Relaxed structures: In3Te2

Films of In3Te2 with (11-20) faces were cut to different thicknesses. Each has the bulk's composition, and bare surfaces. The in-plane lattice was held at the bulk's, and all atoms relaxed.

In3Te2 (R-3m), relaxed in PBEsol:
{"group": "R-3m", "cell": {"a": 4.318, "c": 27.566}, "sites": [["In", "3a", 0, 0, 0], ["In", "6c", 0, 0, 0.2014], ["Te", "6c", 0, 0, 0.4027]]}

The (11-20) surface of In3Te2 (R-3m), 4.3 Å film, relaxed in PBEsol:
10
Lattice="9.5209 -0.0078 0 -1.9525 7.2198 0 0 0 15.1572" pbc="T T F"
Te 7.563 0.36 6.238
Te 0.005 6.852 6.238
In -0.976 3.61 6.552
In 2.966 2.237 7.15
In 4.603 4.975 7.15
In 5.579 1.365 8.007
In 1.989 5.847 8.007
In 0 0 8.605
Te 0.981 3.242 8.919
Te 6.587 3.97 8.919

The (11-20) surface of In3Te2 (R-3m), 6.5 Å film, relaxed in PBEsol:
15
Lattice="9.5209 -0.0078 0 -1.9525 7.2198 0 0 0 17.3143" pbc="T T F"
Te 7.528 0.538 6.481
In -0.976 3.61 6.493
Te 0.041 6.674 6.481
In 3.505 2.037 6.781
In 4.063 5.175 6.781
In 0 0 8.657
In 5.783 1.266 8.657
Te 1.214 2.908 8.657
Te 6.354 4.304 8.657
In 1.786 5.946 8.657
In 3.505 2.037 10.534
In 4.063 5.175 10.534
Te 7.528 0.538 10.833
In -0.976 3.61 10.821
Te 0.041 6.674 10.833

The (11-20) surface of In3Te2 (R-3m), 8.6 Å film, relaxed in PBEsol:
20
Lattice="9.5209 -0.0078 0 -1.9525 7.2198 0 0 0 19.4715" pbc="T T F"
Te 7.343 0.547 6.28
Te 0.226 6.665 6.28
In -0.976 3.61 6.416
In 3.294 2.122 6.899
In 4.275 5.09 6.899
In 0 0 8.242
In 5.631 1.302 8.523
In 1.937 5.91 8.523
Te 1.048 2.939 8.703
Te 6.52 4.273 8.703
Te 7.496 0.663 10.769
Te 0.072 6.549 10.769
In 2.913 2.3 10.948
In 4.655 4.912 10.948
In -0.976 3.61 11.23
In 5.251 1.48 12.572
In 2.318 5.732 12.572
In 0 0 13.055
Te 1.202 3.055 13.191
Te 6.366 4.157 13.191
